Relaxed structures: HfP2S6

In HfP2S6, one P atom in 8 was replaced by Si or Te. All runs used one cell of 36 atoms, in which the atoms and the lattice relaxed.

HfP2S6 (Fdd2), relaxed in r2SCAN:
{"group": "Fdd2", "cell": {"a": 8.007, "b": 11.475, "c": 21.721}, "sites": [["Hf", "8a", 0, 0, 0.0001], ["P", "16b", 0.1086, 0.4386, 0.3375], ["S", "16b", 0.0109, 0.2792, 0.5154], ["S", "16b", 0.0146, 0.2754, 0.3287], ["S", "16b", 0.0252, 0.2265, 0.1685]]}

HfP2S6 (Fdd2), relaxed in r2SCAN+D3(BJ)-ATM:
{"group": "Fdd2", "cell": {"a": 7.709, "b": 11.39, "c": 21.576}, "sites": [["Hf", "8a", 0, 0, 0.9996], ["P", "16b", 0.1117, 0.4385, 0.3379], ["S", "16b", 0.0097, 0.2752, 0.33], ["S", "16b", 0.0137, 0.2273, 0.1684], ["S", "16b", 0.0138, 0.2781, 0.514]]}

Si substituting for P in HfP2S6 (Fdd2), 1 in 8, relaxed in r2SCAN:
36
Lattice="7.9621 -0.0255 0.0511 -0.035 11.5126 -0.08 0.0502 5.6813 10.8277" pbc="T T T"
Hf 7.947 0.001 0.064
S 0.078 8.998 0.226
S 4.002 3.198 0.292
S 3.868 8.266 0.309
S 7.826 2.526 0.431
S 5.865 6.005 1.614
S 1.817 11.821 1.649
S 6.048 11.161 1.709
S 2.112 5.445 1.789
P 1.095 2.182 1.941
P 2.853 3.564 1.913
P 5.111 7.865 1.851
P 6.831 9.297 1.861
S 3.837 3.09 3.63
S 4.2 8.261 3.634
S 7.788 8.821 3.596
S 0.197 2.648 3.693
Hf 6.01 8.527 5.398
Hf 2.047 14.33 5.379
S 1.841 11.831 5.615
S 2.113 5.397 5.728
S 6.154 11.05 5.743
S 5.929 6.001 5.776
S 7.867 8.278 7.144
S 4.13 8.815 7.086
S 3.896 14.107 7.056
S 0.143 14.663 7.078
P 0.93 5.024 7.308
P 4.863 10.71 7.274
Si 3.051 12.212 7.269
P 7.128 6.399 7.351
S 1.842 5.505 9.068
S 6.197 5.963 9.11
S 5.78 11.14 9.052
S 2.153 11.655 9.079
Hf 3.93 11.416 10.786

Si substituting for P in HfP2S6 (Fdd2), 1 in 8, relaxed in PBEsol:
36
Lattice="7.8482 -0.0316 0.043 -0.043 11.5392 -0.0886 0.0346 5.6857 10.7499" pbc="T T T"
Hf 7.835 -0.008 0.059
S 0.114 9.04 0.217
S 3.981 3.227 0.281
S 3.764 8.265 0.289
S 7.678 2.503 0.408
S 5.807 6.018 1.567
S 1.814 11.848 1.617
S 5.923 11.184 1.666
S 2.052 5.456 1.776
P 5.028 7.871 1.822
P 6.73 9.325 1.834
P 1.076 2.177 1.922
P 2.817 3.579 1.9
S 3.8 3.108 3.623
S 4.116 8.254 3.612
S 7.686 8.863 3.578
S 0.173 2.637 3.678
Hf 2.003 14.358 5.336
Hf 5.915 8.541 5.36
S 1.762 11.87 5.548
S 2.105 5.381 5.671
S 5.792 6.027 5.717
S 6.096 11.047 5.698
S 4.026 8.822 7.01
S 3.857 14.129 6.988
S 0.089 14.685 6.997
S 7.774 8.284 7.077
P 0.905 5.015 7.247
P 4.775 10.715 7.213
Si 2.984 12.241 7.202
P 7.011 6.41 7.286
S 1.82 5.483 9.014
S 6.079 5.979 9.05
S 5.686 11.131 9.001
S 2.076 11.689 9.013
Hf 3.843 11.432 10.708

Si substituting for P in HfP2S6 (Fdd2), 1 in 8, relaxed in r2SCAN+D3(BJ)-ATM:
36
Lattice="7.6607 -0.0246 0.0613 -0.0326 11.4303 -0.092 0.0631 5.6289 10.7486" pbc="T T T"
Hf 7.638 0.006 0.063
S 0.089 8.926 0.17
S 3.866 3.163 0.255
S 3.684 8.219 0.283
S 7.493 2.522 0.424
S 5.68 5.96 1.624
S 1.79 11.731 1.645
S 5.778 11.083 1.726
S 1.99 5.402 1.806
P 4.892 7.806 1.847
P 6.593 9.231 1.85
P 1.03 2.159 1.943
P 2.769 3.535 1.907
S 3.792 3.057 3.597
S 3.961 8.211 3.614
S 7.589 8.744 3.557
S 0.112 2.623 3.681
Hf 5.801 8.461 5.348
Hf 1.994 14.219 5.322
S 1.772 11.723 5.533
S 2.078 5.36 5.658
S 5.701 5.941 5.705
S 5.965 10.98 5.672
S 3.807 13.994 7.031
S 0.114 14.552 7.039
S 7.624 8.216 7.123
S 3.946 8.746 7.057
P 4.715 10.625 7.229
Si 2.921 12.117 7.225
P 0.934 4.981 7.264
P 6.851 6.35 7.31
S 1.873 5.47 9.003
S 5.887 5.911 9.046
S 5.656 11.061 8.987
S 1.985 11.551 9.007
Hf 3.78 11.322 10.696

Te substituting for P in HfP2S6 (Fdd2), 1 in 8, spin-polarized, relaxed in r2SCAN:
36
Lattice="8.3268 -0.5139 0.0455 -0.7225 12.3679 -0.0953 -0.303 6.0977 10.6842" pbc="T T T"
Hf 7.548 11.85 0.021
S -0.424 9.833 0.23
S 3.812 3.356 0.287
S 3.755 8.414 0.287
S 7.94 2.003 0.392
S 1.829 5.66 1.51
S 5.727 6.139 1.573
S 1.051 12.879 1.673
P 2.577 3.801 1.821
P 4.991 8.005 1.829
S 5.799 11.302 1.811
P 0.881 2.335 1.908
P 6.682 9.472 1.874
S -0.06 2.834 3.635
S 3.519 3.56 3.605
S 4.088 8.341 3.628
S 7.666 8.913 3.574
Hf 1.756 3.242 5.417
Hf 5.919 8.521 5.387
S 1.123 13.084 5.397
S 1.675 5.823 5.609
S 5.815 5.982 5.692
S 6.076 11.035 5.715
Te 2.928 13.247 6.889
S 7.417 15.391 7.013
S 2.89 15.632 7.012
S 7.759 8.193 7.131
S 4.028 8.835 7.097
P 0.493 5.447 7.196
P 4.7 10.748 7.17
P 7.037 6.298 7.272
S 1.784 12.44 8.805
S 1.42 5.963 8.94
S 5.394 11.501 8.936
S 6.136 5.772 9.023
Hf 3.487 11.979 10.581

Te substituting for P in HfP2S6 (Fdd2), 1 in 8, spin-polarized, relaxed in PBEsol:
36
Lattice="8.179 -0.5028 0.0354 -0.6927 12.3737 -0.0944 -0.3018 6.1 10.6038" pbc="T T T"
Hf 7.437 11.864 0.038
S -0.343 9.859 0.239
S 3.793 3.374 0.276
S 3.664 8.403 0.253
S 7.754 1.989 0.388
S 1.763 5.67 1.466
S 5.67 6.139 1.529
S 1.093 12.891 1.667
P 2.541 3.82 1.802
P 4.912 8.001 1.793
S 5.68 11.309 1.793
P 0.866 2.333 1.905
P 6.585 9.486 1.858
S -0.069 2.825 3.64
S 3.491 3.613 3.592
S 3.997 8.324 3.593
S 7.557 8.922 3.567
S 1.113 13.117 5.317
Hf 1.751 3.256 5.391
Hf 5.8 8.535 5.35
S 1.691 5.823 5.571
S 6.003 11.033 5.631
S 5.648 6.01 5.656
Te 2.91 13.229 6.835
S 7.288 15.408 6.948
S 2.923 15.64 6.939
S 3.883 8.876 6.986
S 7.628 8.212 7.082
P 4.585 10.79 7.064
P 0.493 5.445 7.151
P 6.893 6.316 7.225
S 1.726 12.442 8.736
S 5.3 11.506 8.847
S 1.419 5.956 8.902
S 6 5.785 8.982
Hf 3.427 11.984 10.491

Te substituting for P in HfP2S6 (Fdd2), 1 in 8, spin-polarized, relaxed in r2SCAN+D3(BJ)-ATM (doubtful: it relaxed to a cell whose proportions differ from the given one's by over 8%):
36
Lattice="7.6902 -0.4514 0.1396 -0.5726 12.4099 -0.1482 -0.1139 6.0793 10.5886" pbc="T T T"
S -0.227 9.883 0.111
Hf 7.04 11.955 0.068
S 3.575 3.406 0.206
S 3.418 8.464 0.3
S 7.192 2.038 0.541
S 1.603 5.652 1.562
S 5.425 6.214 1.6
S 1.183 12.937 1.607
P 2.428 3.813 1.811
P 0.79 2.311 1.944
P 4.64 8.059 1.851
P 6.302 9.53 1.892
S 5.374 11.339 1.905
S -0.353 9.365 3.402
S 3.477 3.564 3.528
S 3.727 8.404 3.64
S 7.562 2.304 3.832
S 1.438 13.107 5.232
Hf 1.77 3.211 5.383
Hf 5.588 8.584 5.366
S 1.673 5.793 5.487
S 5.904 11.081 5.647
S 5.354 6.072 5.72
Te 3.074 13.345 6.893
S 3.699 9.039 7.048
S 6.978 15.49 7.049
S 2.98 15.74 6.975
P 0.583 5.431 7.136
P 4.564 10.866 7.14
S 7.337 8.23 7.189
P 6.539 6.366 7.328
S 1.752 12.503 8.683
S 1.574 5.977 8.835
S 5.348 11.539 8.894
S 5.623 5.855 9.07
Hf 3.398 12.018 10.497
